Relaxed structures: In7GaTeSe7

In In7GaTeSe7, every Te atom was replaced by Ge, Zr or W. Each began in the structure of In7GaTeSe7, and the atoms and the lattice relaxed within its symmetry.

In7GaTeSe7 (P3m1), relaxed in r2SCAN+rVV10 (VASP):
{"group": "P3m1", "cell": {"a": 4.025, "c": 33.762}, "sites": [["Ga", "1b", "1/3", "2/3", 0.4535], ["In", "1a", 0, 0, 0.2097], ["In", "1a", 0, 0, 0.2923], ["In", "1a", 0, 0, 0.7106], ["In", "1a", 0, 0, 0.7932], ["In", "1b", "1/3", "2/3", 0.0427], ["In", "1b", "1/3", "2/3", 0.5307], ["In", "1b", "1/3", "2/3", 0.9601], ["Se", "1b", "1/3", "2/3", 0.1721], ["Se", "1b", "1/3", "2/3", 0.3298], ["Se", "1b", "1/3", "2/3", 0.673], ["Se", "1b", "1/3", "2/3", 0.8308], ["Se", "1c", "2/3", "1/3", 0.0803], ["Se", "1c", "2/3", "1/3", 0.4224], ["Se", "1c", "2/3", "1/3", 0.9225], ["Te", "1c", "2/3", "1/3", 0.5762]]}

In7GaTeSe7 (P3m1), relaxed in vdW-DF-C09 (SIESTA):
{"group": "P3m1", "cell": {"a": 4.049, "c": 32.861}, "sites": [["Ga", "1b", "1/3", "2/3", 0.4522], ["In", "1a", 0, 0, 0.2083], ["In", "1a", 0, 0, 0.2933], ["In", "1a", 0, 0, 0.7098], ["In", "1a", 0, 0, 0.7948], ["In", "1b", "1/3", "2/3", 0.0438], ["In", "1b", "1/3", "2/3", 0.532], ["In", "1b", "1/3", "2/3", 0.9588], ["Se", "1b", "1/3", "2/3", 0.1688], ["Se", "1b", "1/3", "2/3", 0.3327], ["Se", "1b", "1/3", "2/3", 0.6701], ["Se", "1b", "1/3", "2/3", 0.8342], ["Se", "1c", "2/3", "1/3", 0.0833], ["Se", "1c", "2/3", "1/3", 0.4193], ["Se", "1c", "2/3", "1/3", 0.9193], ["Te", "1c", "2/3", "1/3", 0.5794]]}

In7GaGeSe7 (P3m1), unstable to distortion according to a learned potential, relaxed in rev-vdW-DF2 (VASP):
{"group": "P3m1", "cell": {"a": 3.986, "c": 33.332}, "sites": [["Ga", "1b", "1/3", "2/3", 0.4588], ["Ge", "1c", "2/3", "1/3", 0.5892], ["In", "1a", 0, 0, 0.2114], ["In", "1a", 0, 0, 0.2954], ["In", "1a", 0, 0, 0.7025], ["In", "1a", 0, 0, 0.787], ["In", "1b", "1/3", "2/3", 0.0412], ["In", "1b", "1/3", "2/3", 0.5392], ["In", "1b", "1/3", "2/3", 0.9572], ["Se", "1b", "1/3", "2/3", 0.1715], ["Se", "1b", "1/3", "2/3", 0.3351], ["Se", "1b", "1/3", "2/3", 0.6609], ["Se", "1b", "1/3", "2/3", 0.8268], ["Se", "1c", "2/3", "1/3", 0.081], ["Se", "1c", "2/3", "1/3", 0.4253], ["Se", "1c", "2/3", "1/3", 0.9173]]}

In7GaGeSe7 (P3m1), unstable to distortion according to a learned potential, relaxed in vdW-DF-C09 (SIESTA):
{"group": "P3m1", "cell": {"a": 3.969, "c": 32.828}, "sites": [["Ga", "1b", "1/3", "2/3", 0.4579], ["Ge", "1c", "2/3", "1/3", 0.5899], ["In", "1a", 0, 0, 0.2106], ["In", "1a", 0, 0, 0.2956], ["In", "1a", 0, 0, 0.703], ["In", "1a", 0, 0, 0.7884], ["In", "1b", "1/3", "2/3", 0.0418], ["In", "1b", "1/3", "2/3", 0.539], ["In", "1b", "1/3", "2/3", 0.9568], ["Se", "1b", "1/3", "2/3", 0.1697], ["Se", "1b", "1/3", "2/3", 0.3364], ["Se", "1b", "1/3", "2/3", 0.6597], ["Se", "1b", "1/3", "2/3", 0.8294], ["Se", "1c", "2/3", "1/3", 0.0827], ["Se", "1c", "2/3", "1/3", 0.4233], ["Se", "1c", "2/3", "1/3", 0.9158]]}

In7GaZrSe7 (P3m1), unstable to distortion according to a learned potential, relaxed in rev-vdW-DF2 (VASP):
{"group": "P3m1", "cell": {"a": 3.894, "c": 34.823}, "sites": [["Ga", "1b", "1/3", "2/3", 0.4511], ["In", "1a", 0, 0, 0.2109], ["In", "1a", 0, 0, 0.2912], ["In", "1a", 0, 0, 0.7131], ["In", "1a", 0, 0, 0.8], ["In", "1b", "1/3", "2/3", 0.0446], ["In", "1b", "1/3", "2/3", 0.5277], ["In", "1b", "1/3", "2/3", 0.9643], ["Se", "1b", "1/3", "2/3", 0.1714], ["Se", "1b", "1/3", "2/3", 0.3306], ["Se", "1b", "1/3", "2/3", 0.6355], ["Se", "1b", "1/3", "2/3", 0.8405], ["Se", "1c", "2/3", "1/3", 0.0841], ["Se", "1c", "2/3", "1/3", 0.4178], ["Se", "1c", "2/3", "1/3", 0.9246], ["Zr", "1c", "2/3", "1/3", 0.5927]]}

In7GaZrSe7 (P3m1), unstable to distortion according to a learned potential, relaxed in vdW-DF-C09 (SIESTA):
{"group": "P3m1", "cell": {"a": 3.867, "c": 34.346}, "sites": [["Ga", "1b", "1/3", "2/3", 0.4507], ["In", "1a", 0, 0, 0.2104], ["In", "1a", 0, 0, 0.2914], ["In", "1a", 0, 0, 0.7125], ["In", "1a", 0, 0, 0.7999], ["In", "1b", "1/3", "2/3", 0.0447], ["In", "1b", "1/3", "2/3", 0.528], ["In", "1b", "1/3", "2/3", 0.9636], ["Se", "1b", "1/3", "2/3", 0.1696], ["Se", "1b", "1/3", "2/3", 0.332], ["Se", "1b", "1/3", "2/3", 0.6375], ["Se", "1b", "1/3", "2/3", 0.8418], ["Se", "1c", "2/3", "1/3", 0.0854], ["Se", "1c", "2/3", "1/3", 0.4164], ["Se", "1c", "2/3", "1/3", 0.9227], ["Zr", "1c", "2/3", "1/3", 0.5934]]}

In7GaWSe7 (P3m1), unstable to distortion according to a learned potential, relaxed in rev-vdW-DF2 (VASP):
{"group": "P3m1", "cell": {"a": 3.837, "c": 34.643}, "sites": [["Ga", "1b", "1/3", "2/3", 0.4572], ["In", "1a", 0, 0, 0.2135], ["In", "1a", 0, 0, 0.2941], ["In", "1a", 0, 0, 0.708], ["In", "1a", 0, 0, 0.7942], ["In", "1b", "1/3", "2/3", 0.0433], ["In", "1b", "1/3", "2/3", 0.5338], ["In", "1b", "1/3", "2/3", 0.9627], ["Se", "1b", "1/3", "2/3", 0.1728], ["Se", "1b", "1/3", "2/3", 0.3347], ["Se", "1b", "1/3", "2/3", 0.6294], ["Se", "1b", "1/3", "2/3", 0.8358], ["Se", "1c", "2/3", "1/3", 0.084], ["Se", "1c", "2/3", "1/3", 0.4232], ["Se", "1c", "2/3", "1/3", 0.922], ["W", "1c", "2/3", "1/3", 0.5913]]}

In7GaWSe7 (P3m1), unstable to distortion according to a learned potential, relaxed in vdW-DF-C09 (SIESTA):
{"group": "P3m1", "cell": {"a": 3.805, "c": 34.239}, "sites": [["Ga", "1b", "1/3", "2/3", 0.4561], ["In", "1a", 0, 0, 0.2127], ["In", "1a", 0, 0, 0.2939], ["In", "1a", 0, 0, 0.7084], ["In", "1a", 0, 0, 0.7951], ["In", "1b", "1/3", "2/3", 0.0436], ["In", "1b", "1/3", "2/3", 0.5332], ["In", "1b", "1/3", "2/3", 0.9624], ["Se", "1b", "1/3", "2/3", 0.1709], ["Se", "1b", "1/3", "2/3", 0.3357], ["Se", "1b", "1/3", "2/3", 0.6315], ["Se", "1b", "1/3", "2/3", 0.8379], ["Se", "1c", "2/3", "1/3", 0.0855], ["Se", "1c", "2/3", "1/3", 0.4211], ["Se", "1c", "2/3", "1/3", 0.9205], ["W", "1c", "2/3", "1/3", 0.5914]]}
